Relaxed structures: Mn3PtAs

In Mn3PtAs, every Pt atom was replaced by Rh or Sn. Each began in the structure of Mn3PtAs, and the atoms and the lattice relaxed within its symmetry.

Mn3PtAs (P-4m2), spin-polarized, relaxed in HISS (our DFT code):
{"group": "P-4m2", "cell": {"a": 4.115, "c": 6.322}, "sites": [["As", "1c", 0.5, 0.5, 0.5], ["Mn", "1b", 0.5, 0.5, 0], ["Mn", "2g", 0, 0.5, 0.2886], ["Pt", "1a", 0, 0, 0]]}

Mn3RhAs (P-4m2), spin-polarized, relaxed in LDA (VASP) (doubtful: it relaxed to a cell whose proportions differ from the given one's by over 8%):
{"group": "P-4m2", "cell": {"a": 3.869, "c": 5.047}, "sites": [["As", "1c", 0.5, 0.5, 0.5], ["Mn", "1b", 0.5, 0.5, 0], ["Mn", "2g", 0, 0.5, 0.2294], ["Rh", "1a", 0, 0, 0]]}

Mn3SnAs (P-4m2), spin-polarized, unstable to distortion according to a learned potential, relaxed in LDA (VASP):
{"group": "P-4m2", "cell": {"a": 4.094, "c": 5.071}, "sites": [["As", "1c", 0.5, 0.5, 0.5], ["Mn", "1b", 0.5, 0.5, 0], ["Mn", "2g", 0, 0.5, 0.2942], ["Sn", "1a", 0, 0, 0]]}

Mn3SnAs (P-4m2), spin-polarized, unstable to distortion according to a learned potential, relaxed in r2SCAN (our DFT code):
{"group": "P-4m2", "cell": {"a": 4.357, "c": 5.566}, "sites": [["As", "1c", 0.5, 0.5, 0.5], ["Mn", "1b", 0.5, 0.5, 0], ["Mn", "2g", 0, 0.5, 0.3054], ["Sn", "1a", 0, 0, 0]]}

Mn3SnAs (P-4m2), spin-polarized, unstable to distortion according to a learned potential, relaxed in HISS (our DFT code):
{"group": "P-4m2", "cell": {"a": 4.498, "c": 5.744}, "sites": [["As", "1c", 0.5, 0.5, 0.5], ["Mn", "1b", 0.5, 0.5, 0], ["Mn", "2g", 0, 0.5, 0.3182], ["Sn", "1a", 0, 0, 0]]}

Mn3SnAs (P-4m2), spin-polarized, unstable to distortion according to a learned potential, relaxed in HSE06 (our DFT code):
{"group": "P-4m2", "cell": {"a": 4.482, "c": 5.629}, "sites": [["As", "1c", 0.5, 0.5, 0.5], ["Mn", "1b", 0.5, 0.5, 0], ["Mn", "2g", 0, 0.5, 0.3165], ["Sn", "1a", 0, 0, 0]]}
